Relaxed structures: Au5Sn

In Au5Sn, one Sn atom in 4 was replaced by Ni or Mo. All runs used one cell of 24 atoms, in which the atoms and the lattice relaxed.

Ni substituting for Sn in Au5Sn (R32), 1 in 4, relaxed in r2SCAN:
{"group": "R32", "cell": {"a": 10.123, "c": 14.547}, "sites": [["Au", "6c", 0, 0, 0.1702], ["Au", "9d", 0, 0.1669, 0], ["Au", "9d", 0, 0.668, 0], ["Au", "18f", 0.0034, 0.1646, 0.3384], ["Au", "18f", 0.0102, 0.5057, 0.1674], ["Ni", "3b", 0, 0, 0.5], ["Sn", "9e", 0, 0.4978, 0.5]]}

Ni substituting for Sn in Au5Sn (R32), 1 in 4, relaxed in PBEsol:
{"group": "R32", "cell": {"a": 10.048, "c": 14.344}, "sites": [["Au", "6c", 0, 0, 0.1701], ["Au", "9d", 0, 0.1661, 0], ["Au", "9d", 0, 0.6671, 0], ["Au", "18f", 0.0037, 0.1652, 0.3377], ["Au", "18f", 0.0096, 0.5053, 0.1679], ["Ni", "3b", 0, 0, 0.5], ["Sn", "9e", 0, 0.4978, 0.5]]}

Mo substituting for Sn in Au5Sn (R32), 1 in 4, relaxed in r2SCAN:
{"group": "R32", "cell": {"a": 10.151, "c": 14.578}, "sites": [["Au", "6c", 0, 0, 0.1698], ["Au", "9d", 0, 0.1662, 0], ["Au", "9d", 0, 0.6724, 0], ["Au", "18f", 0.0032, 0.1644, 0.337], ["Au", "18f", 0.0084, 0.5046, 0.1661], ["Mo", "3b", 0, 0, 0.5], ["Sn", "9e", 0, 0.4978, 0.5]]}

Mo substituting for Sn in Au5Sn (R32), 1 in 4, relaxed in PBEsol:
{"group": "R32", "cell": {"a": 10.083, "c": 14.35}, "sites": [["Au", "6c", 0, 0, 0.1695], ["Au", "9d", 0, 0.1659, 0], ["Au", "9d", 0, 0.6713, 0], ["Au", "18f", 0.0049, 0.1656, 0.3362], ["Au", "18f", 0.0083, 0.5045, 0.1673], ["Mo", "3b", 0, 0, 0.5], ["Sn", "9e", 0, 0.4976, 0.5]]}
